Tetragonal CdCuO2 from first principles

CdCuO2 was derived from CdZnO2 (P-4m2; itself made from ZnO by substitution) by replacing Zn by Cu.

Structure relaxed by PBEsol in the program VASP. Relaxed separately: the machine-learned potential PET-OMat-S.

Computing times, on virtual CPUs of a shared server
Method | k-points | One run
PBEsol (VASP) | 11×11×7 | 46 s on 1 CPU
r2SCAN (VASP) | 11×11×7 | 4.1 min on 1 CPU
PET-OMat-S | n/a | under 1 s on 1 CPU
One run is the wall time to compute the 4-atom cell from scratch, at fixed geometry with those k-points, plus any analysis of its bands, orbitals and charges, which differs between methods.

The cell's proportions changed by 70% as it relaxed. The density of states is a broadened average over interpolated bands, and can be 20% or more from the value at the Fermi level itself. The Fermi velocity is from interpolated bands, which at times puts it 10 to 20% too low.

The crystal is tetragonal (P-4m2). Its primitive cell in POSCAR format:
CdCuO2
1.0
3.7966 0 0
0 3.7966 0
0 0 3.2563
O Cu Cd
2 1 1
Direct
0.5 0 0.1038
0 0.5 0.8962
0 0 0
0.5 0.5 0.5

Property | Method and value
Formation energy (eV/atom) | PBEsol gives −0.776
Volume per atom (Å³) | PBEsol gives 11.73, PET-OMat-S gives 12.40
Bulk modulus (GPa) | PBEsol gives 131, PET-OMat-S gives 107
Density of states at E_F (states/eV per atom) | PBEsol gives 0.25
Shear modulus (GPa) | PBEsol gives 31, PET-OMat-S gives 30
Debye temperature from elasticity (K) | PBEsol gives 304, PET-OMat-S gives 301
Highest phonon at Γ (cm⁻¹) | PBEsol gives 565, PET-OMat-S gives 517
Mean Fermi velocity (10⁵ m/s) | PBEsol gives 4.8

It has no band gap in PBEsol, and the states at the Fermi level are mainly Cu d and O p. Local-orbital LDA in the program SIESTA disagrees on the formation energy, giving −0.979 eV/atom.

At 0 K, PBEsol finds no imaginary vibration at the zone centre, though PET-OMat-S finds it unstable, with imaginary vibration in a supercell of 64 atoms (down to 39i cm⁻¹).